Relaxed structures: MgSc6HfO12

One point defect at a time was put into MgSc6HfO12: O vacancy (site 1 of 6); Hf-on-Sc antisite (site 2 of 4). The perfect cell has 40 atoms. Its lattice was held, and the atoms relaxed.

MgSc6HfO12 (C2), relaxed in HSE06:
{"group": "C2", "cell": {"a": 11.851, "b": 8.635, "c": 5.827, "beta": 116.28}, "sites": [["Hf", "2a", 0, 0.722, 0], ["Mg", "2b", 0, 0.2832, 0.5], ["O", "4c", 0.0855, 0.108, 0.4053], ["O", "4c", 0.0956, 0.8985, 0.9122], ["O", "4c", 0.1064, 0.7733, 0.4101], ["O", "4c", 0.1431, 0.4316, 0.6381], ["O", "4c", 0.1431, 0.5639, 0.1388], ["O", "4c", 0.1672, 0.2026, 0.075], ["Sc", "2a", 0, 0.0957, 0], ["Sc", "2b", 0, 0.9206, 0.5], ["Sc", "4c", 0.2197, 0.4058, 0.0032], ["Sc", "4c", 0.228, 0.6055, 0.5381]]}

MgSc6HfO12 (C2), relaxed in PBEsol:
{"group": "C2", "cell": {"a": 11.873, "b": 8.613, "c": 5.778, "beta": 116.51}, "sites": [["Hf", "2a", 0, 0.722, 0], ["Mg", "2b", 0, 0.2833, 0.5], ["O", "4c", 0.0862, 0.1077, 0.4073], ["O", "4c", 0.0952, 0.8985, 0.9131], ["O", "4c", 0.108, 0.7745, 0.4129], ["O", "4c", 0.1428, 0.564, 0.1383], ["O", "4c", 0.1433, 0.4321, 0.6377], ["O", "4c", 0.1664, 0.2018, 0.0715], ["Sc", "2a", 0, 0.0951, 0], ["Sc", "2b", 0, 0.9206, 0.5], ["Sc", "4c", 0.2209, 0.4057, 0.0061], ["Sc", "4c", 0.2287, 0.6052, 0.5393]]}

MgSc6HfO12 (C2), relaxed in r2SCAN:
{"group": "C2", "cell": {"a": 11.893, "b": 8.623, "c": 5.815, "beta": 116.4}, "sites": [["Hf", "2a", 0, 0.7217, 0], ["Mg", "2b", 0, 0.2837, 0.5], ["O", "4c", 0.0855, 0.1089, 0.406], ["O", "4c", 0.0951, 0.898, 0.9127], ["O", "4c", 0.108, 0.7747, 0.4122], ["O", "4c", 0.1426, 0.5637, 0.1382], ["O", "4c", 0.1429, 0.4316, 0.6374], ["O", "4c", 0.1675, 0.2011, 0.0724], ["Sc", "2a", 0, 0.0957, 0], ["Sc", "2b", 0, 0.9209, 0.5], ["Sc", "4c", 0.2206, 0.4058, 0.0044], ["Sc", "4c", 0.2287, 0.6053, 0.5388]]}

MgSc6HfO12 (C2), relaxed in r2SCAN+D3(BJ)-ATM:
{"group": "C2", "cell": {"a": 11.891, "b": 8.597, "c": 5.8, "beta": 116.44}, "sites": [["Hf", "2a", 0, 0.7214, 0], ["Mg", "2b", 0, 0.2843, 0.5], ["O", "4c", 0.0856, 0.1095, 0.4064], ["O", "4c", 0.095, 0.8977, 0.9128], ["O", "4c", 0.1087, 0.7754, 0.4132], ["O", "4c", 0.1423, 0.5628, 0.1386], ["O", "4c", 0.1428, 0.4318, 0.6371], ["O", "4c", 0.1676, 0.2004, 0.0711], ["Sc", "2a", 0, 0.0958, 0], ["Sc", "2b", 0, 0.9211, 0.5], ["Sc", "4c", 0.221, 0.4058, 0.0049], ["Sc", "4c", 0.229, 0.6052, 0.5392]]}

A neutral O vacancy (site 1 of 6) in MgSc6HfO12 (C2), 40-atom cell, relaxed in HSE06:
39
Lattice="-3.0881 -4.3174 -5.3804 -3.0881 4.3174 -5.3804 8.7492 -4.3174 -4.8057" pbc="T T T"
O 2.425 -3.334 -13.47
O -0.128 -3.365 -12.57
O 4.327 -3.81 -10.958
O 1.123 -5.12 -10.857
O -2.019 -2.487 -10.947
O 3.899 -6.962 -10.678
Sc -2.856 -0.729 -10.596
Sc -0.254 -3.422 -10.469
Sc 3.064 -5.221 -10.32
Sc 2.32 -0.672 -10.305
Hf 5.642 -2.428 -10.188
O 1.444 -2.4 -9.977
O 4.283 -0.892 -9.789
O -2.977 -0.611 -8.686
O 2.942 -4.892 -8.433
O -0.363 -3.45 -8.345
Sc -4.286 0.867 -8.219
Sc 1.682 -3.364 -8.002
Mg -1.651 -1.904 -7.957
O 5.814 -1.907 -8.033
Mg 4.238 -6.149 -7.582
Sc 4.267 -0.645 -7.641
O -2.928 -3.421 -7.505
Sc 0.901 0.897 -7.536
O -3.202 2.325 -7.526
Sc 6.854 -3.397 -7.329
O 2.775 -1.934 -7.26
O -0.362 -0.636 -7.115
O 5.527 -4.846 -6.824
O 1.545 -3.717 -5.911
O -1.699 3.382 -5.794
Sc -3.071 -3.543 -5.391
Hf 2.82 -2.358 -5.154
Sc -0.522 -0.882 -5.216
O -1.258 -2.685 -4.901
O 1.434 -0.84 -4.712
O -1.828 0.492 -4.594
O 2.895 -2.098 -3.043
Sc 1.429 -0.741 -2.567

A neutral O vacancy (site 1 of 6) in MgSc6HfO12 (C2), 40-atom cell, relaxed in PBEsol:
39
Lattice="-3.0993 -4.3063 -5.3289 -3.0993 4.3063 -5.3289 8.759 -4.3063 -4.7472" pbc="T T T"
O 2.411 -3.303 -13.33
O -0.154 -3.366 -12.462
O 4.319 -3.837 -10.827
O -2.024 -2.436 -10.821
O 1.111 -5.074 -10.73
O 3.857 -7.027 -10.531
Sc -2.893 -0.676 -10.507
Sc -0.265 -3.381 -10.365
Sc 3.049 -5.264 -10.215
Sc 2.337 -0.6 -10.175
Hf 5.637 -2.443 -10.083
O 1.409 -2.321 -9.895
O 4.295 -0.919 -9.675
O -2.992 -0.601 -8.596
O 2.93 -4.88 -8.339
O -0.361 -3.459 -8.252
Sc -4.322 0.839 -8.13
Sc 1.684 -3.343 -7.943
Mg -1.655 -1.901 -7.91
O 5.867 -1.868 -7.919
Mg 4.233 -6.121 -7.462
Sc 4.287 -0.634 -7.548
O -3.246 2.32 -7.466
O -2.937 -3.405 -7.433
Sc 0.881 0.906 -7.426
Sc 6.876 -3.394 -7.253
O 2.791 -1.918 -7.207
O -0.362 -0.643 -7.045
O 5.526 -4.804 -6.746
O 1.557 -3.687 -5.862
O -1.722 3.346 -5.745
Sc -3.077 -3.569 -5.34
Sc -0.534 -0.924 -5.152
Hf 2.817 -2.327 -5.112
O -1.229 -2.752 -4.874
O 1.427 -0.819 -4.682
O -1.847 0.458 -4.557
O 2.88 -2.102 -3.005
Sc 1.421 -0.748 -2.553

A neutral O vacancy (site 1 of 6) in MgSc6HfO12 (C2), 40-atom cell, relaxed in r2SCAN:
39
Lattice="-3.1028 -4.3116 -5.3668 -3.1028 4.3116 -5.3668 8.7764 -4.3116 -4.7852" pbc="T T T"
O 2.418 -3.302 -13.434
O -0.141 -3.359 -12.546
O 4.337 -3.843 -10.912
O -2.028 -2.443 -10.905
O 1.119 -5.09 -10.811
O 3.859 -7.036 -10.616
Sc -2.895 -0.678 -10.576
Sc -0.262 -3.385 -10.44
Sc 3.061 -5.262 -10.285
Sc 2.342 -0.6 -10.262
Hf 5.65 -2.445 -10.159
O 1.426 -2.336 -9.96
O 4.306 -0.923 -9.745
O -2.987 -0.605 -8.657
O 2.943 -4.888 -8.4
O -0.365 -3.451 -8.316
Sc -4.324 0.842 -8.189
Sc 1.687 -3.344 -7.995
Mg -1.659 -1.9 -7.96
O 5.879 -1.873 -7.981
Sc 4.294 -0.636 -7.605
Mg 4.245 -6.128 -7.528
O -2.937 -3.399 -7.48
Sc 0.89 0.904 -7.494
O -3.256 2.331 -7.518
Sc 6.89 -3.402 -7.312
O 2.795 -1.919 -7.25
O -0.364 -0.65 -7.099
O 5.535 -4.819 -6.804
O 1.561 -3.693 -5.9
O -1.724 3.347 -5.788
Sc -3.084 -3.566 -5.377
Sc -0.529 -0.923 -5.199
Hf 2.829 -2.339 -5.141
O -1.225 -2.757 -4.906
O 1.431 -0.823 -4.711
O -1.848 0.459 -4.591
O 2.882 -2.103 -3.029
Sc 1.422 -0.744 -2.57

A neutral O vacancy (site 1 of 6) in MgSc6HfO12 (C2), 40-atom cell, relaxed in r2SCAN+D3(BJ)-ATM:
39
Lattice="-3.1038 -4.2985 -5.3516 -3.1038 4.2985 -5.3516 8.7725 -4.2985 -4.768" pbc="T T T"
O 2.411 -3.279 -13.396
O -0.146 -3.347 -12.513
O 4.333 -3.851 -10.877
O -2.032 -2.425 -10.871
O 1.116 -5.063 -10.771
O 3.838 -7.049 -10.573
Sc -2.906 -0.659 -10.549
Sc -0.265 -3.364 -10.409
Sc 3.053 -5.267 -10.251
Sc 2.346 -0.567 -10.227
Hf 5.642 -2.448 -10.131
O 1.415 -2.304 -9.934
O 4.305 -0.934 -9.707
O -2.983 -0.599 -8.631
O 2.938 -4.873 -8.373
O -0.366 -3.442 -8.289
Sc -4.334 0.829 -8.164
Sc 1.686 -3.327 -7.979
Mg -1.659 -1.891 -7.945
O 5.898 -1.849 -7.943
Sc 4.297 -0.63 -7.576
Mg 4.24 -6.102 -7.492
O -2.937 -3.381 -7.456
Sc 0.888 0.904 -7.465
O -3.274 2.327 -7.501
Sc 6.893 -3.393 -7.292
O 2.801 -1.911 -7.23
O -0.362 -0.653 -7.08
O 5.527 -4.793 -6.783
O 1.565 -3.681 -5.886
O -1.73 3.325 -5.776
Sc -3.084 -3.566 -5.361
Sc -0.53 -0.936 -5.183
Hf 2.831 -2.332 -5.124
O -1.212 -2.776 -4.899
O 1.427 -0.817 -4.7
O -1.854 0.443 -4.58
O 2.872 -2.099 -3.015
Sc 1.416 -0.742 -2.566

A neutral Hf-on-Sc antisite (site 2 of 4) in MgSc6HfO12 (C2), 40-atom cell, spin-polarized, relaxed in HSE06:
{"group": "C2", "cell": {"a": 12.407, "b": 8.635, "c": 11.653, "beta": 121.08}, "sites": [["Hf", "2b", 0, 0.0755, 0.5], ["Hf", "4c", 0.0008, 0.281, 0.2456], ["Mg", "2a", 0, 0.7156, 0], ["Mg", "2b", 0, 0.7087, 0.5], ["O", "4c", 0.079, 0.8855, 0.6326], ["O", "4c", 0.0875, 0.8917, 0.1318], ["O", "4c", 0.0921, 0.0974, 0.3803], ["O", "4c", 0.0944, 0.2387, 0.6476], ["O", "4c", 0.0947, 0.1017, 0.8909], ["O", "4c", 0.1088, 0.2274, 0.149], ["O", "4c", 0.1435, 0.4369, 0.8276], ["O", "4c", 0.1447, 0.4352, 0.3229], ["O", "4c", 0.1452, 0.5694, 0.0771], ["O", "4c", 0.1458, 0.5694, 0.5745], ["O", "4c", 0.1652, 0.7983, 0.8802], ["O", "4c", 0.1731, 0.7959, 0.3788], ["Sc", "2a", 0, 0.079, 0], ["Sc", "4c", 0.0039, 0.9024, 0.2481], ["Sc", "4c", 0.2205, 0.5964, 0.9696], ["Sc", "4c", 0.2245, 0.5924, 0.4681], ["Sc", "4c", 0.2257, 0.3969, 0.7089], ["Sc", "4c", 0.231, 0.394, 0.21]]}

A neutral Hf-on-Sc antisite (site 2 of 4) in MgSc6HfO12 (C2), 40-atom cell, spin-polarized, relaxed in PBEsol:
{"group": "C2", "cell": {"a": 12.329, "b": 8.613, "c": 11.557, "beta": 120.5}, "sites": [["Hf", "2b", 0, 0.0753, 0.5], ["Hf", "4c", 0.0006, 0.2809, 0.2455], ["Mg", "2a", 0, 0.7154, 0], ["Mg", "2b", 0, 0.7082, 0.5], ["O", "4c", 0.08, 0.8858, 0.6321], ["O", "4c", 0.088, 0.8921, 0.1314], ["O", "4c", 0.092, 0.0985, 0.3812], ["O", "4c", 0.0944, 0.1005, 0.8894], ["O", "4c", 0.097, 0.2365, 0.6476], ["O", "4c", 0.1092, 0.2273, 0.149], ["O", "4c", 0.1434, 0.4358, 0.3229], ["O", "4c", 0.1438, 0.4355, 0.8282], ["O", "4c", 0.1455, 0.569, 0.0777], ["O", "4c", 0.147, 0.5693, 0.5764], ["O", "4c", 0.1648, 0.7983, 0.8807], ["O", "4c", 0.1718, 0.7973, 0.3796], ["Sc", "2a", 0, 0.0792, 0], ["Sc", "4c", 0.0033, 0.9028, 0.2477], ["Sc", "4c", 0.2219, 0.5961, 0.9694], ["Sc", "4c", 0.2249, 0.5933, 0.4673], ["Sc", "4c", 0.2271, 0.3969, 0.7095], ["Sc", "4c", 0.2315, 0.395, 0.2107]]}

A neutral Hf-on-Sc antisite (site 2 of 4) in MgSc6HfO12 (C2), 40-atom cell, spin-polarized, relaxed in r2SCAN:
{"group": "C2", "cell": {"a": 12.398, "b": 8.623, "c": 11.63, "beta": 120.77}, "sites": [["Hf", "2b", 0, 0.0753, 0.5], ["Hf", "4c", 0.0009, 0.2812, 0.2457], ["Mg", "2a", 0, 0.7148, 0], ["Mg", "2b", 0, 0.7084, 0.5], ["O", "4c", 0.0791, 0.885, 0.6321], ["O", "4c", 0.0875, 0.8906, 0.1313], ["O", "4c", 0.0917, 0.0981, 0.38], ["O", "4c", 0.0942, 0.1017, 0.8898], ["O", "4c", 0.0955, 0.2381, 0.6472], ["O", "4c", 0.11, 0.2261, 0.1496], ["O", "4c", 0.1432, 0.4366, 0.828], ["O", "4c", 0.1439, 0.4356, 0.3228], ["O", "4c", 0.1452, 0.5693, 0.0778], ["O", "4c", 0.146, 0.5701, 0.5755], ["O", "4c", 0.1653, 0.7991, 0.8813], ["O", "4c", 0.1732, 0.7973, 0.3803], ["Sc", "2a", 0, 0.0786, 0], ["Sc", "4c", 0.0039, 0.9023, 0.2479], ["Sc", "4c", 0.2215, 0.5962, 0.9702], ["Sc", "4c", 0.2252, 0.5925, 0.4684], ["Sc", "4c", 0.2264, 0.3973, 0.7096], ["Sc", "4c", 0.2317, 0.394, 0.2107]]}

A neutral Hf-on-Sc antisite (site 2 of 4) in MgSc6HfO12 (C2), 40-atom cell, spin-polarized, relaxed in r2SCAN+D3(BJ)-ATM:
{"group": "C2", "cell": {"a": 12.373, "b": 8.597, "c": 11.599, "beta": 120.63}, "sites": [["Hf", "2b", 0, 0.0751, 0.5], ["Hf", "4c", 0.001, 0.2816, 0.2457], ["Mg", "2a", 0, 0.7143, 0], ["Mg", "2b", 0, 0.7081, 0.5], ["O", "4c", 0.0791, 0.8845, 0.6321], ["O", "4c", 0.0876, 0.89, 0.1312], ["O", "4c", 0.0917, 0.0981, 0.3798], ["O", "4c", 0.094, 0.1019, 0.8895], ["O", "4c", 0.0958, 0.2379, 0.6473], ["O", "4c", 0.1109, 0.2252, 0.1498], ["O", "4c", 0.143, 0.4372, 0.8279], ["O", "4c", 0.1439, 0.436, 0.3228], ["O", "4c", 0.1451, 0.5692, 0.0781], ["O", "4c", 0.1459, 0.5701, 0.5758], ["O", "4c", 0.1654, 0.7999, 0.8821], ["O", "4c", 0.1735, 0.798, 0.381], ["Sc", "2a", 0, 0.0783, 0], ["Sc", "4c", 0.004, 0.9021, 0.248], ["Sc", "4c", 0.222, 0.5964, 0.9705], ["Sc", "4c", 0.2256, 0.5925, 0.4687], ["Sc", "4c", 0.2267, 0.3976, 0.7099], ["Sc", "4c", 0.2321, 0.3939, 0.2108]]}
